Crystal record: Sr2FeWO6 (P21/c)

The starting structure is Materials Project mp-19266.

VASP relaxed the atoms and the lattice in PBE+U, with PBE PAW potentials (O, Fe_pv, Sr_sv, W_sv), a 520 eV cutoff, Gaussian smearing of 0.05 eV, U = 5.3 eV on Fe d, U = 6.2 eV on W d and 4×4×3 k-points along the computed cell's own vectors. r2SCAN was run once at that geometry, with no U, from the same starting spins. The spins are collinear and spin–orbit coupling is left out, so no moment has an orbital part. An atom's moment is the part within a sphere round it, so the atoms' moments needn't add up to the cell's. In a test, such moments on V to Ni lay typically 0.2 to 0.4 μB from measured ordered moments. In a test, a search of spin orders like the one below ended with antiparallel spins for three in four known antiferromagnets, and with parallel ones for seven in eight ferromagnets.

Computing times, on virtual CPUs of a shared Intel Xeon server
Method | k-points | Work | Runs | Total CPU time
PBE+U (VASP) | 4×4×3 | 1 cell of 20 atoms, relaxed | 8 | 15 h
r2SCAN (VASP) | 4×4×3 | 1 cell of 20 atoms, fixed geometry | 1 | 54 min
A total includes any relaxation, mostly from another method's geometry, and further runs for band edges, spin states, other properties or references, whose cells and meshes can differ.

The PBE+U formation energy is against the pure elements, each relaxed by the same method but with no U on Fe or W. It includes the fitted corrections of Wang et al. (2021) that the Materials Project uses: −0.687 eV for each O, −2.256 eV for each Fe and −4.438 eV for each W. In a test on known compounds, such values lay typically 0.05 eV per atom from measured enthalpies, and over 0.18 in one case of ten. It doesn't show whether the crystal is stable against other compounds.

The crystal is monoclinic (P21/c). Its 20-atom cell in extended XYZ format, in Å:
20
Lattice="5.7807 0.0055 0.0082 -0.0055 5.7621 0.0129 -0.0112 -0.0062 7.9539" pbc="T T T"
O 4.068 1.527 4.252
O 1.173 1.35 7.693
O 1.696 4.234 3.723
O 4.591 4.412 0.282
O 4.423 4.596 3.726
O 1.538 4.05 0.279
O 1.341 1.166 4.249
O 4.226 1.711 7.696
O 2.941 5.389 5.918
O 0.053 3.248 6.037
O 2.823 0.373 2.057
O 5.711 2.514 1.938
Fe -0.008 2.878 3.983
Fe 2.89 0.003 0.004
Sr 5.599 0.032 5.981
Sr 2.706 2.848 5.968
Sr 3.058 2.913 2.007
Sr 0.165 5.73 1.994
W -0.003 2.881 0.006
W 2.885 0 3.981

Spin moments in μB, in the same order of atoms:
PBE+U: 0.02 −0.02 0.02 −0.02 0.02 −0.02 0.02 −0.02 −0.02 0.02 −0.02 0.02 3.74 −3.74 0.00 0.00 0.00 0.00 0.00 0.00
r2SCAN: 0.03 −0.03 0.03 −0.03 0.04 −0.04 0.04 −0.04 −0.05 0.05 −0.05 0.05 3.68 −3.68 0.00 0.00 0.00 0.00 0.05 −0.05

Net spin moment of the 20-atom cell: PBE+U gives 0.00 μB, r2SCAN gives 0.00 μB
Formation energy: PBE+U gives −2.681 eV/atom
Volume: PBE+U gives 13.25 Å³ per atom

In PBE+U the state given has antiparallel spins that cancel, and a gap at the computed k-points. Its spins started with sizes of 5 μB on Fe. The crystal was first relaxed from a start with parallel spins, and one other pattern of signs was then tried at that geometry. That lay 2 meV per atom of Fe below the first state, so it was relaxed in its turn and is the one given. The first had parallel spins, with a net moment of 8.00 μB for this cell. So small a difference leaves the true order open. The relaxation kept the symmetry of the atoms and their starting spins. Any distortions of under 0.02 Å were then averaged out. The crystal started in the space group P-1 and ended in P21/c. That change may belong to this one state at 0 K, and need not be seen in a sample.

The measured ordered moment of Fe is 3.86 μB at 10 K (Azad et al., 2002; it includes the orbital moment), while PBE+U gives 3.74 μB.